Relaxed structures: CdHg2S3

In CdHg2S3, one Hg atom in 8 was replaced by Zn, Ga or Bi. All runs used one cell of 24 atoms, in which the atoms and the lattice relaxed.

CdHg2S3 (C2), relaxed in r2SCAN+D3(BJ) (our DFT code):
{"group": "C2", "cell": {"a": 6.938, "b": 4.221, "c": 9.632, "beta": 95.13}, "sites": [["Cd", "2a", 0, 0.645, 0], ["Hg", "4c", 0.145, 0.1457, 0.6696], ["S", "2b", 0, 0.5018, 0.5], ["S", "4c", 0.2364, 0.2809, 0.156]]}

CdHg2S3 (C2), relaxed in rVV10 (our DFT code):
{"group": "C2", "cell": {"a": 7.064, "b": 4.293, "c": 9.734, "beta": 94.52}, "sites": [["Cd", "2a", 0, 0.64, 0], ["Hg", "4c", 0.1464, 0.1482, 0.6693], ["S", "2b", 0, 0.507, 0.5], ["S", "4c", 0.2359, 0.2783, 0.1566]]}

CdHg2S3 (C2), relaxed in BEEF-vdW (VASP):
{"group": "C2", "cell": {"a": 7.102, "b": 4.533, "c": 9.89, "beta": 96.07}, "sites": [["Cd", "2a", 0, 0.6466, 0], ["Hg", "4c", 0.1336, 0.1372, 0.6718], ["S", "2b", 0, 0.4758, 0.5], ["S", "4c", 0.2425, 0.3017, 0.1524]]}

Zn substituting for Hg in CdHg2S3 (C2), 1 in 8, relaxed in r2SCAN+D3(BJ) (our DFT code):
24
Lattice="6.7959 3.9831 -0.4258 -6.9648 4.2608 0.3825 -0.4348 -4.1679 9.7206" pbc="T T T"
Cd 3.49 4.843 -0.113
Cd 0.119 2.882 0.059
Cd -3.414 4.938 0.185
Cd 0.064 6.869 0.152
S 4.905 3.023 1.106
S 1.497 1.011 1.251
S -1.986 3.147 1.421
S 1.483 5.175 1.443
Hg 2.138 2.387 3.071
Hg -1.222 0.492 3.281
Hg -1.542 4.502 3.346
Zn -4.986 2.121 3.927
S 3.114 4.072 4.452
S -0.292 6.105 4.666
S -0.242 2.068 4.763
S -3.864 3.936 4.779
Hg 0.652 0.67 6.46
Hg 0.418 4.81 6.553
Hg -2.873 -1.177 6.748
Hg -2.868 2.853 6.652
S 4.83 1.145 7.748
S 1.493 -0.876 8.037
S 1.349 3.197 8.011
S -2.009 1.283 8.221

Zn substituting for Hg in CdHg2S3 (C2), 1 in 8, relaxed in rVV10 (our DFT code):
24
Lattice="7.0042 4.165 -0.2614 -7.0933 4.317 0.2957 -0.3113 -4.1989 9.6422" pbc="T T T"
Cd 3.52 4.876 -0.053
Cd 0.027 2.706 0.019
Cd -0.026 6.926 0.101
Cd -3.547 4.871 0.197
S 5.079 3.22 1.318
S 1.579 1.071 1.461
S -1.941 3.25 1.554
S 1.626 5.492 1.568
Hg 2.317 2.684 3.109
Hg -1.252 4.848 3.247
Hg -1.206 0.665 3.254
Zn -5.027 2.699 3.615
S -0.182 2.215 4.828
S -3.784 4.206 4.8
S -3.686 0.11 4.914
S -7.102 2.284 4.976
Hg 4.248 2.789 6.32
Hg 0.774 4.951 6.44
Hg 0.804 0.708 6.45
Hg -2.786 2.831 6.536
S 5.101 1.157 7.869
S 1.626 -0.881 8.077
S 1.532 3.335 8.066
S -1.967 1.265 8.204

Zn substituting for Hg in CdHg2S3 (C2), 1 in 8, relaxed in BEEF-vdW (VASP):
24
Lattice="7.0436 4.394 -0.353 -7.115 4.5292 0.3716 -0.4323 -4.443 9.7982" pbc="T T T"
Cd 3.53 5.164 -0.092
Cd -0.015 7.331 0.1
Cd -3.559 5.157 0.213
S 5.14 3.527 1.25
S 1.61 1.291 1.389
S -1.946 3.508 1.543
S 1.636 5.855 1.531
Hg 2.4 2.802 3.082
Hg -1.183 5.014 3.249
Hg -1.127 0.676 3.28
Zn -5.056 2.635 3.796
S 3.307 4.373 4.681
S -0.122 6.607 4.765
S -0.208 2.213 4.899
S -3.866 4.222 4.9
Hg 4.125 2.891 6.394
Hg 0.687 0.697 6.542
Hg 0.639 5.123 6.538
Hg -2.946 2.891 6.684
S 4.978 1.315 7.981
S 1.494 -0.836 8.206
S 1.404 3.578 8.205
S -2.103 1.407 8.394
Cd -0.412 -1.524 9.79

Ga substituting for Hg in CdHg2S3 (C2), 1 in 8, relaxed in r2SCAN+D3(BJ) (our DFT code):
24
Lattice="6.9055 3.8856 -0.2071 -7.0035 4.0518 0.3928 -0.3325 -3.76 9.5046" pbc="T T T"
Cd 3.482 4.794 0.038
Cd -0.097 6.51 0.166
Cd -3.507 4.807 0.335
S 4.885 2.872 1.296
S -1.972 2.914 1.545
S 1.464 0.809 1.676
S 1.541 5.153 1.805
Hg 2.075 2.611 3.181
Hg -1.369 0.707 3.266
Hg -1.278 4.621 3.309
Ga -5.214 2.979 3.488
S 0.073 -1.59 4.613
S -3.674 4.024 4.81
S -3.615 0.203 4.873
S -0.164 2.295 4.865
Hg 4.243 2.612 6.246
Hg 0.821 0.694 6.442
Hg 0.878 4.655 6.385
Hg -2.643 2.652 6.475
S 5.12 1.011 7.731
S 1.693 -0.753 8.232
S -1.848 1.156 8.154
S 1.621 3.218 8.215
Cd -0.446 -1.18 9.425

Ga substituting for Hg in CdHg2S3 (C2), 1 in 8, relaxed in rVV10 (our DFT code):
24
Lattice="7.049 3.9981 -0.1543 -7.182 4.2288 0.3163 -0.2317 -3.9255 9.6148" pbc="T T T"
Cd 3.553 4.774 0.073
Cd -0.119 6.768 0.175
Cd -3.619 4.778 0.284
S 5.033 2.997 1.422
S -1.959 3.063 1.592
S 1.548 0.805 1.663
S 1.625 5.348 1.771
Hg 2.19 2.71 3.197
Hg -1.337 0.739 3.287
Hg -1.322 4.817 3.327
Ga -5.257 3.107 3.431
S 0.134 -1.73 4.633
S -3.741 4.195 4.827
S -3.652 0.242 4.935
S -0.138 2.288 4.899
Hg 4.354 2.699 6.369
Hg 0.894 0.759 6.548
Hg -2.687 2.739 6.512
Hg 0.951 4.89 6.465
S 5.251 1.06 7.887
S 1.655 3.297 8.202
S 1.772 -0.818 8.261
S -1.86 1.248 8.278
Cd -0.365 -1.235 9.515

Ga substituting for Hg in CdHg2S3 (C2), 1 in 8, relaxed in BEEF-vdW (VASP):
24
Lattice="7.149 4.1701 -0.144 -7.351 4.532 0.3662 -0.2304 -4.0761 9.6383" pbc="T T T"
Cd 3.642 5.152 0.203
Cd -0.224 7.179 0.283
Cd -3.77 4.815 0.353
S -2.088 3.128 1.483
S 5.164 3.354 1.459
S 1.731 0.787 1.799
S 1.574 5.856 1.81
Hg -1.248 0.781 3.311
Hg 2.421 2.604 3.268
Hg -1.166 5.017 3.283
Ga -5.328 3.324 3.549
S 0.273 -1.698 4.723
S 3.306 4.336 4.718
S -0.187 2.284 4.938
S -3.705 4.291 4.865
Hg 4.283 2.817 6.293
Hg 0.829 0.774 6.566
Hg -2.832 2.915 6.648
Hg -6.284 1.196 6.721
S 5.247 1.258 7.806
S 1.448 3.707 8.234
S 1.719 -0.563 8.417
S -2.055 1.518 8.463
Cd -0.558 -1.071 9.348

Bi substituting for Hg in CdHg2S3 (C2), 1 in 8, relaxed in r2SCAN+D3(BJ) (our DFT code):
24
Lattice="6.8246 4.028 -0.1974 -6.9005 4.1655 0.3418 -0.2945 -3.9369 9.7299" pbc="T T T"
Cd -0.006 2.817 0.139
S 1.263 4.937 1.284
S 4.939 3.109 1.476
S 1.535 1.132 1.553
S -2.138 3.147 1.807
Hg 2.262 2.734 3.205
Hg -1.126 0.662 3.311
Hg -1.288 4.779 3.364
Bi -4.595 2.636 3.458
S 3.415 0.219 4.895
S -3.587 0.32 4.917
S -0.135 2.173 4.899
S -6.852 2.217 5.036
Hg 0.829 0.694 6.498
Hg 4.15 2.707 6.455
Hg 0.808 4.831 6.612
Hg -2.59 2.825 6.783
S 1.608 -0.924 8.051
S 5.103 1.247 8.255
S 1.553 3.268 8.251
S -1.864 1.249 8.408
Cd 3.059 0.636 9.616
Cd -0.435 2.937 9.81
Cd -3.822 0.817 9.943

Bi substituting for Hg in CdHg2S3 (C2), 1 in 8, relaxed in rVV10 (our DFT code):
24
Lattice="6.9682 4.0954 -0.1475 -7.0545 4.2518 0.291 -0.2204 -4.0127 9.843" pbc="T T T"
Cd 0.008 2.797 0.155
S 1.315 5.017 1.324
S 5.061 3.152 1.53
S 1.592 1.105 1.604
S -2.148 3.201 1.796
Hg 2.315 2.784 3.269
Hg -1.14 0.686 3.351
Hg -1.314 4.888 3.395
Bi -4.676 2.692 3.463
S -3.645 0.361 4.936
S 3.515 0.251 4.976
S -0.11 2.241 4.961
S -6.981 2.3 5.046
Hg 0.887 0.728 6.591
Hg 4.314 2.791 6.565
Hg 0.87 4.947 6.705
Hg -2.599 2.912 6.829
S 1.694 -0.938 8.162
S 1.646 3.322 8.349
S 5.282 1.248 8.37
S -1.85 1.276 8.458
Cd 3.215 0.623 9.753
Cd -0.364 2.923 9.921
Cd -3.817 0.79 10.024

Bi substituting for Hg in CdHg2S3 (C2), 1 in 8, relaxed in BEEF-vdW (VASP):
24
Lattice="6.9651 4.2544 -0.2299 -7.0952 4.4875 0.3702 -0.3114 -4.2072 9.9527" pbc="T T T"
Cd -0.145 7.141 0.136
Cd 0.009 3.008 0.174
Cd -3.66 5.083 0.258
S 1.326 5.27 1.302
S 5.083 3.373 1.397
S 1.575 1.29 1.558
S -2.199 3.471 1.844
Hg -1.091 0.67 3.328
Hg 2.367 2.844 3.258
Hg -1.278 5.044 3.466
Bi -4.643 2.776 3.562
S 3.488 0.107 4.986
S -0.196 2.223 4.982
S -3.662 0.184 5.08
S -6.976 2.345 5.13
Hg 0.757 0.71 6.613
Hg 4.132 2.886 6.608
Hg 0.699 5.18 6.792
Hg -2.761 3.04 6.98
S 1.554 -0.903 8.219
S 5.09 1.493 8.395
S 1.439 3.595 8.469
S -2.034 1.413 8.605
Cd 3.104 0.633 9.79
